Relaxed structures: Y2SbTe

In Y2SbTe, a fraction x of the Y atoms was replaced by Lu. Every composition used one cell of 8 atoms with 4 of these sites, and the atoms and the lattice relaxed.

Y2SbTe (C2/m), relaxed in r2SCAN (our DFT code):
{"group": "C2/m", "cell": {"a": 7.575, "b": 4.378, "c": 7.601, "beta": 109.45}, "sites": [["Sb", "2a", 0, 0, 0], ["Te", "2d", 0, 0.5, 0.5], ["Y", "4i", 0.2458, 0.5, 0.2372]]}

Y2SbTe (C2/m), relaxed in PBEsol (our DFT code):
{"group": "C2/m", "cell": {"a": 7.471, "b": 4.32, "c": 7.48, "beta": 109.5}, "sites": [["Sb", "2a", 0, 0, 0], ["Te", "2d", 0, 0.5, 0.5], ["Y", "4i", 0.2466, 0.5, 0.2399]]}

Y2SbTe (C2/m), relaxed in GAM (VASP):
{"group": "C2/m", "cell": {"a": 7.629, "b": 4.413, "c": 7.688, "beta": 109.39}, "sites": [["Sb", "2a", 0, 0, 0], ["Te", "2d", 0, 0.5, 0.5], ["Y", "4i", 0.2447, 0.5, 0.234]]}

Y2SbTe (C2/m), relaxed in r2SCAN+D3(BJ)-ATM (our DFT code):
{"group": "C2/m", "cell": {"a": 7.541, "b": 4.359, "c": 7.564, "beta": 109.47}, "sites": [["Sb", "2a", 0, 0, 0], ["Te", "2d", 0, 0.5, 0.5], ["Y", "4i", 0.246, 0.5, 0.2379]]}

Y2SbTe (C2/m), relaxed in HISS (our DFT code):
{"group": "C2/m", "cell": {"a": 7.541, "b": 4.364, "c": 7.571, "beta": 109.46}, "sites": [["Sb", "2a", 0, 0, 0], ["Te", "2d", 0, 0.5, 0.5], ["Y", "4i", 0.2455, 0.5, 0.2369]]}

Y2SbTe (C2/m), relaxed in HSE06 (our DFT code):
{"group": "C2/m", "cell": {"a": 7.538, "b": 4.363, "c": 7.571, "beta": 109.45}, "sites": [["Sb", "2a", 0, 0, 0], ["Te", "2d", 0, 0.5, 0.5], ["Y", "4i", 0.2457, 0.5, 0.2375]]}

Y3LuSb2Te2 (Cm), relaxed in PBEsol (our DFT code):
{"group": "Cm", "cell": {"a": 14.244, "b": 4.298, "c": 7.436, "beta": 99.98}, "sites": [["Lu", "2a", 0.3811, 0, 0.1272], ["Sb", "2a", 0.4975, 0.5, 0.0033], ["Sb", "2a", 0.4991, 0, 0.4955], ["Te", "2a", 0.2507, 0, 0.7563], ["Te", "2a", 0.2526, 0.5, 0.2448], ["Y", "2a", 0.1175, 0.5, 0.8715], ["Y", "2a", 0.1222, 0, 0.3751], ["Y", "2a", 0.3793, 0.5, 0.6262]]}

Y3LuSb2Te2 (Cm), relaxed in r2SCAN+D3(BJ)-ATM (our DFT code):
{"group": "Cm", "cell": {"a": 14.395, "b": 4.335, "c": 7.504, "beta": 99.97}, "sites": [["Lu", "2a", 0.1179, 0.5, 0.8725], ["Sb", "2a", 0.001, 0.5, 0.5046], ["Sb", "2a", 0.0026, 0, 0.9967], ["Te", "2a", 0.2473, 0, 0.755], ["Te", "2a", 0.2492, 0.5, 0.2438], ["Y", "2a", 0.1197, 0, 0.3734], ["Y", "2a", 0.3789, 0.5, 0.6253], ["Y", "2a", 0.3833, 0, 0.1287]]}

Y3LuSb2Te2 (Cm), relaxed in HISS (our DFT code):
{"group": "Cm", "cell": {"a": 14.43, "b": 4.343, "c": 7.511, "beta": 99.96}, "sites": [["Lu", "2a", 0.3826, 0, 0.1275], ["Sb", "2a", 0.4979, 0.5, 0.0027], ["Sb", "2a", 0.4991, 0, 0.4963], ["Te", "2a", 0.2506, 0, 0.7551], ["Te", "2a", 0.2522, 0.5, 0.2458], ["Y", "2a", 0.1168, 0.5, 0.8713], ["Y", "2a", 0.12, 0, 0.3745], ["Y", "2a", 0.3809, 0.5, 0.6267]]}

YLuSbTe (C2/m), relaxed in PBEsol (our DFT code):
{"group": "C2/m", "cell": {"a": 14.16, "b": 4.276, "c": 7.406, "beta": 100.03}, "sites": [["Lu", "4i", 0.1164, 0.5, 0.8708], ["Sb", "2a", 0, 0, 0], ["Sb", "2d", 0, 0.5, 0.5], ["Te", "4i", 0.2481, 0, 0.7616], ["Y", "4i", 0.1231, 0, 0.3757]]}

YLuSbTe (C2/m), relaxed in GAM (VASP):
{"group": "C2/m", "cell": {"a": 14.609, "b": 4.387, "c": 7.602, "beta": 100.0}, "sites": [["Lu", "4i", 0.1145, 0.5, 0.8699], ["Sb", "2a", 0, 0, 0], ["Sb", "2d", 0, 0.5, 0.5], ["Te", "4i", 0.2487, 0, 0.7579], ["Y", "4i", 0.1183, 0, 0.3743]]}

YLuSbTe (C2/m), relaxed in r2SCAN+D3(BJ)-ATM (our DFT code):
{"group": "C2/m", "cell": {"a": 14.306, "b": 4.31, "c": 7.467, "beta": 100.02}, "sites": [["Lu", "4i", 0.1156, 0.5, 0.8706], ["Sb", "2a", 0, 0, 0], ["Sb", "2d", 0, 0.5, 0.5], ["Te", "4i", 0.248, 0, 0.7613], ["Y", "4i", 0.1219, 0, 0.3751]]}

YLuSbTe (C2/m), relaxed in HISS (our DFT code):
{"group": "C2/m", "cell": {"a": 14.354, "b": 4.324, "c": 7.484, "beta": 100.01}, "sites": [["Lu", "4i", 0.1157, 0.5, 0.8708], ["Sb", "2a", 0, 0, 0], ["Sb", "2d", 0, 0.5, 0.5], ["Te", "4i", 0.2484, 0, 0.7595], ["Y", "4i", 0.1207, 0, 0.3749]]}

YLuSbTe (C2/m), relaxed in HSE06 (our DFT code):
{"group": "C2/m", "cell": {"a": 14.359, "b": 4.326, "c": 7.487, "beta": 100.01}, "sites": [["Lu", "4i", 0.116, 0.5, 0.8708], ["Sb", "2a", 0, 0, 0], ["Sb", "2d", 0, 0.5, 0.5], ["Te", "4i", 0.2485, 0, 0.7594], ["Y", "4i", 0.121, 0, 0.3751]]}

YLu3Sb2Te2 (Cm), relaxed in PBEsol (our DFT code):
{"group": "Cm", "cell": {"a": 14.091, "b": 4.256, "c": 7.363, "beta": 99.99}, "sites": [["Lu", "2a", 0.117, 0.5, 0.8711], ["Lu", "2a", 0.1222, 0, 0.3754], ["Lu", "2a", 0.3812, 0, 0.1271], ["Sb", "2a", 0.001, 0, 0.0047], ["Sb", "2a", 0.0025, 0.5, 0.4964], ["Te", "2a", 0.2473, 0, 0.7554], ["Te", "2a", 0.2492, 0.5, 0.2435], ["Y", "2a", 0.3794, 0.5, 0.6263]]}

YLu3Sb2Te2 (Cm), relaxed in r2SCAN+D3(BJ)-ATM (our DFT code):
{"group": "Cm", "cell": {"a": 14.225, "b": 4.288, "c": 7.422, "beta": 99.99}, "sites": [["Lu", "2a", 0.1162, 0.5, 0.8709], ["Lu", "2a", 0.121, 0, 0.3749], ["Lu", "2a", 0.3822, 0, 0.1275], ["Sb", "2a", 0.0011, 0, 0.0047], ["Sb", "2a", 0.0027, 0.5, 0.4965], ["Te", "2a", 0.2472, 0, 0.7552], ["Te", "2a", 0.2492, 0.5, 0.2437], ["Y", "2a", 0.3804, 0.5, 0.6267]]}

YLu3Sb2Te2 (Cm), relaxed in HISS (our DFT code):
{"group": "Cm", "cell": {"a": 14.29, "b": 4.306, "c": 7.446, "beta": 99.97}, "sites": [["Lu", "2a", 0.1163, 0.5, 0.871], ["Lu", "2a", 0.1198, 0, 0.3746], ["Lu", "2a", 0.3827, 0, 0.1275], ["Sb", "2a", 0.001, 0, 0.0039], ["Sb", "2a", 0.0022, 0.5, 0.4972], ["Te", "2a", 0.2477, 0, 0.7544], ["Te", "2a", 0.2494, 0.5, 0.2447], ["Y", "2a", 0.381, 0.5, 0.6268]]}

Lu2SbTe (C2/m), relaxed in r2SCAN (our DFT code):
{"group": "C2/m", "cell": {"a": 7.41, "b": 4.285, "c": 7.423, "beta": 109.49}, "sites": [["Lu", "4i", 0.2454, 0.5, 0.2364], ["Sb", "2a", 0, 0, 0], ["Te", "2d", 0, 0.5, 0.5]]}

Lu2SbTe (C2/m), relaxed in PBEsol (our DFT code):
{"group": "C2/m", "cell": {"a": 7.324, "b": 4.238, "c": 7.321, "beta": 109.55}, "sites": [["Lu", "4i", 0.2463, 0.5, 0.239], ["Sb", "2a", 0, 0, 0], ["Te", "2d", 0, 0.5, 0.5]]}

Lu2SbTe (C2/m), relaxed in GAM (VASP):
{"group": "C2/m", "cell": {"a": 7.554, "b": 4.367, "c": 7.573, "beta": 109.46}, "sites": [["Lu", "4i", 0.2437, 0.5, 0.2312], ["Sb", "2a", 0, 0, 0], ["Te", "2d", 0, 0.5, 0.5]]}

Lu2SbTe (C2/m), relaxed in r2SCAN+D3(BJ)-ATM (our DFT code):
{"group": "C2/m", "cell": {"a": 7.377, "b": 4.267, "c": 7.387, "beta": 109.51}, "sites": [["Lu", "4i", 0.2457, 0.5, 0.2371], ["Sb", "2a", 0, 0, 0], ["Te", "2d", 0, 0.5, 0.5]]}

Lu2SbTe (C2/m), relaxed in HISS (our DFT code):
{"group": "C2/m", "cell": {"a": 7.412, "b": 4.289, "c": 7.427, "beta": 109.49}, "sites": [["Lu", "4i", 0.2452, 0.5, 0.2358], ["Sb", "2a", 0, 0, 0], ["Te", "2d", 0, 0.5, 0.5]]}

Lu2SbTe (C2/m), relaxed in HSE06 (our DFT code):
{"group": "C2/m", "cell": {"a": 7.42, "b": 4.294, "c": 7.434, "beta": 109.5}, "sites": [["Lu", "4i", 0.2454, 0.5, 0.2365], ["Sb", "2a", 0, 0, 0], ["Te", "2d", 0, 0.5, 0.5]]}
